Relaxed structures: MgZn2WN4

In MgZn2WN4, one Mg atom in 5 was replaced by Ga, Sb or Au. All runs used one cell of 40 atoms, in which the atoms and the lattice relaxed.

MgZn2WN4 (I-42m), relaxed in r2SCAN+rVV10:
{"group": "I-42m", "cell": {"a": 4.688, "c": 8.933}, "sites": [["Mg", "2a", 0, 0, 0], ["N", "8i", 0.2309, 0.2309, 0.6198], ["W", "2b", 0, 0, 0.5], ["Zn", "4d", 0, 0.5, 0.25]]}

Ga substituting for Mg in MgZn2WN4 (I-42m), 1 in 5, relaxed in r2SCAN:
{"group": "I-4", "cell": {"a": 10.455, "c": 9.031}, "sites": [["Ga", "2a", 0, 0, 0], ["Mg", "8g", 0.0985, 0.3007, 0.5016], ["N", "8g", 0.0376, 0.6537, 0.1189], ["N", "8g", 0.0458, 0.1394, 0.3814], ["N", "8g", 0.0508, 0.1516, 0.8846], ["N", "8g", 0.065, 0.6458, 0.6215], ["N", "8g", 0.2387, 0.2542, 0.1203], ["W", "2b", 0, 0, 0.5], ["W", "8g", 0.0999, 0.2977, 0.0001], ["Zn", "2c", 0, 0.5, 0.25], ["Zn", "2d", 0, 0.5, 0.75], ["Zn", "8g", 0.0988, 0.7997, 0.2504], ["Zn", "8g", 0.1009, 0.8018, 0.7492]]}

Ga substituting for Mg in MgZn2WN4 (I-42m), 1 in 5, relaxed in PBEsol:
{"group": "I-4", "cell": {"a": 10.446, "c": 8.974}, "sites": [["Ga", "2a", 0, 0, 0], ["Mg", "8g", 0.0985, 0.3008, 0.5017], ["N", "8g", 0.0376, 0.6537, 0.1199], ["N", "8g", 0.0458, 0.1395, 0.3804], ["N", "8g", 0.0506, 0.1515, 0.8837], ["N", "8g", 0.0651, 0.6458, 0.6226], ["N", "8g", 0.2386, 0.2543, 0.1212], ["W", "2b", 0, 0, 0.5], ["W", "8g", 0.0998, 0.2976, 0.9999], ["Zn", "2c", 0, 0.5, 0.25], ["Zn", "2d", 0, 0.5, 0.75], ["Zn", "8g", 0.0989, 0.7997, 0.2504], ["Zn", "8g", 0.1009, 0.8018, 0.7491]]}

Ga substituting for Mg in MgZn2WN4 (I-42m), 1 in 5, relaxed in r2SCAN+rVV10:
{"group": "I-4", "cell": {"a": 10.431, "c": 8.997}, "sites": [["Ga", "2a", 0, 0, 0], ["Mg", "8g", 0.0985, 0.3008, 0.5016], ["N", "8g", 0.0378, 0.6537, 0.1191], ["N", "8g", 0.0459, 0.1397, 0.3811], ["N", "8g", 0.0507, 0.1514, 0.8842], ["N", "8g", 0.0647, 0.646, 0.6217], ["N", "8g", 0.2389, 0.254, 0.1205], ["W", "2b", 0, 0, 0.5], ["W", "8g", 0.1, 0.2977, 0], ["Zn", "2c", 0, 0.5, 0.25], ["Zn", "2d", 0, 0.5, 0.75], ["Zn", "8g", 0.0989, 0.7997, 0.2504], ["Zn", "8g", 0.1008, 0.8018, 0.7492]]}

Sb substituting for Mg in MgZn2WN4 (I-42m), 1 in 5, spin-polarized, relaxed in r2SCAN:
{"group": "I-4", "cell": {"a": 10.673, "c": 8.891}, "sites": [["Mg", "8g", 0.1038, 0.2986, 0.4972], ["N", "8g", 0.0394, 0.6545, 0.1218], ["N", "8g", 0.0469, 0.1365, 0.38], ["N", "8g", 0.055, 0.6461, 0.6147], ["N", "8g", 0.0591, 0.1798, 0.8685], ["N", "8g", 0.2373, 0.2532, 0.1197], ["Sb", "2a", 0, 0, 0], ["W", "2b", 0, 0, 0.5], ["W", "8g", 0.1009, 0.307, 0.003], ["Zn", "2c", 0, 0.5, 0.25], ["Zn", "2d", 0, 0.5, 0.75], ["Zn", "8g", 0.0995, 0.7988, 0.2536], ["Zn", "8g", 0.1015, 0.7965, 0.7458]]}

Sb substituting for Mg in MgZn2WN4 (I-42m), 1 in 5, spin-polarized, relaxed in PBEsol:
{"group": "I-4", "cell": {"a": 10.65, "c": 8.841}, "sites": [["Mg", "8g", 0.1034, 0.2987, 0.4974], ["N", "8g", 0.0395, 0.6545, 0.1226], ["N", "8g", 0.0469, 0.1367, 0.3791], ["N", "8g", 0.0555, 0.6459, 0.6159], ["N", "8g", 0.0587, 0.1783, 0.8674], ["N", "8g", 0.2374, 0.2529, 0.1207], ["Sb", "2a", 0, 0, 0], ["W", "2b", 0, 0, 0.5], ["W", "8g", 0.1007, 0.3063, 0.0028], ["Zn", "2c", 0, 0.5, 0.25], ["Zn", "2d", 0, 0.5, 0.75], ["Zn", "8g", 0.0993, 0.7986, 0.2539], ["Zn", "8g", 0.1017, 0.7966, 0.7455]]}

Sb substituting for Mg in MgZn2WN4 (I-42m), 1 in 5, spin-polarized, relaxed in r2SCAN+rVV10:
{"group": "I-4", "cell": {"a": 10.65, "c": 8.852}, "sites": [["Mg", "8g", 0.1038, 0.2986, 0.497], ["N", "8g", 0.0397, 0.6545, 0.1222], ["N", "8g", 0.0471, 0.1367, 0.3796], ["N", "8g", 0.0547, 0.6461, 0.6148], ["N", "8g", 0.059, 0.1796, 0.8681], ["N", "8g", 0.2375, 0.253, 0.12], ["Sb", "2a", 0, 0, 0], ["W", "2b", 0, 0, 0.5], ["W", "8g", 0.1008, 0.307, 0.0031], ["Zn", "2c", 0, 0.5, 0.25], ["Zn", "2d", 0, 0.5, 0.75], ["Zn", "8g", 0.0995, 0.7989, 0.2537], ["Zn", "8g", 0.1015, 0.7963, 0.7457]]}

Sb substituting for Mg in MgZn2WN4 (I-42m), 1 in 5, spin-polarized, relaxed in HSE06:
{"group": "I-4", "cell": {"a": 10.683, "c": 8.926}, "sites": [["Mg", "8g", 0.1037, 0.2986, 0.4974], ["N", "8g", 0.0388, 0.6546, 0.1206], ["N", "8g", 0.0467, 0.1358, 0.3811], ["N", "8g", 0.0557, 0.646, 0.6135], ["N", "8g", 0.0592, 0.1801, 0.8704], ["N", "8g", 0.2368, 0.2536, 0.1187], ["Sb", "2a", 0, 0, 0], ["W", "2b", 0, 0, 0.5], ["W", "8g", 0.1009, 0.307, 0.0031], ["Zn", "2c", 0, 0.5, 0.25], ["Zn", "2d", 0, 0.5, 0.75], ["Zn", "8g", 0.0994, 0.799, 0.2533], ["Zn", "8g", 0.1014, 0.7966, 0.746]]}

Au substituting for Mg in MgZn2WN4 (I-42m), 1 in 5, spin-polarized, relaxed in r2SCAN:
{"group": "I-4", "cell": {"a": 10.562, "c": 8.956}, "sites": [["Au", "2a", 0, 0, 0], ["Mg", "8g", 0.1018, 0.2995, 0.4993], ["N", "8g", 0.0393, 0.654, 0.1208], ["N", "8g", 0.0465, 0.1379, 0.3811], ["N", "8g", 0.0566, 0.1721, 0.8719], ["N", "8g", 0.0595, 0.6457, 0.6167], ["N", "8g", 0.2382, 0.2536, 0.1203], ["W", "2b", 0, 0, 0.5], ["W", "8g", 0.1002, 0.3026, 0.0022], ["Zn", "2c", 0, 0.5, 0.25], ["Zn", "2d", 0, 0.5, 0.75], ["Zn", "8g", 0.0986, 0.7996, 0.2512], ["Zn", "8g", 0.1017, 0.7994, 0.7479]]}

Au substituting for Mg in MgZn2WN4 (I-42m), 1 in 5, spin-polarized, relaxed in PBEsol:
{"group": "I-4", "cell": {"a": 10.535, "c": 8.915}, "sites": [["Au", "2a", 0, 0, 0], ["Mg", "8g", 0.1015, 0.2997, 0.4996], ["N", "8g", 0.0394, 0.654, 0.1217], ["N", "8g", 0.0464, 0.1382, 0.3803], ["N", "8g", 0.056, 0.1702, 0.8718], ["N", "8g", 0.0602, 0.6456, 0.6181], ["N", "8g", 0.2384, 0.2534, 0.1214], ["W", "2b", 0, 0, 0.5], ["W", "8g", 0.1001, 0.3018, 0.0022], ["Zn", "2c", 0, 0.5, 0.25], ["Zn", "2d", 0, 0.5, 0.75], ["Zn", "8g", 0.0986, 0.7996, 0.2513], ["Zn", "8g", 0.1017, 0.7997, 0.7478]]}

Au substituting for Mg in MgZn2WN4 (I-42m), 1 in 5, spin-polarized, relaxed in r2SCAN+rVV10:
{"group": "I-4", "cell": {"a": 10.537, "c": 8.922}, "sites": [["Au", "2a", 0, 0, 0], ["Mg", "8g", 0.1018, 0.2995, 0.4993], ["N", "8g", 0.0396, 0.654, 0.1211], ["N", "8g", 0.0466, 0.1382, 0.3808], ["N", "8g", 0.0565, 0.1717, 0.8716], ["N", "8g", 0.0592, 0.6458, 0.617], ["N", "8g", 0.2385, 0.2534, 0.1206], ["W", "2b", 0, 0, 0.5], ["W", "8g", 0.1002, 0.3026, 0.0023], ["Zn", "2c", 0, 0.5, 0.25], ["Zn", "2d", 0, 0.5, 0.75], ["Zn", "8g", 0.0986, 0.7997, 0.2513], ["Zn", "8g", 0.1017, 0.7994, 0.7478]]}

Au substituting for Mg in MgZn2WN4 (I-42m), 1 in 5, spin-polarized, relaxed in HSE06:
{"group": "I-4", "cell": {"a": 10.572, "c": 8.992}, "sites": [["Au", "2a", 0, 0, 0], ["Mg", "8g", 0.1018, 0.2995, 0.4993], ["N", "8g", 0.0386, 0.6541, 0.1198], ["N", "8g", 0.0464, 0.1372, 0.3821], ["N", "8g", 0.0566, 0.1719, 0.8746], ["N", "8g", 0.0602, 0.6455, 0.6156], ["N", "8g", 0.2378, 0.254, 0.1194], ["W", "2b", 0, 0, 0.5], ["W", "8g", 0.1003, 0.3027, 0.0025], ["Zn", "2c", 0, 0.5, 0.25], ["Zn", "2d", 0, 0.5, 0.75], ["Zn", "8g", 0.0986, 0.7998, 0.2509], ["Zn", "8g", 0.1016, 0.7994, 0.7482]]}
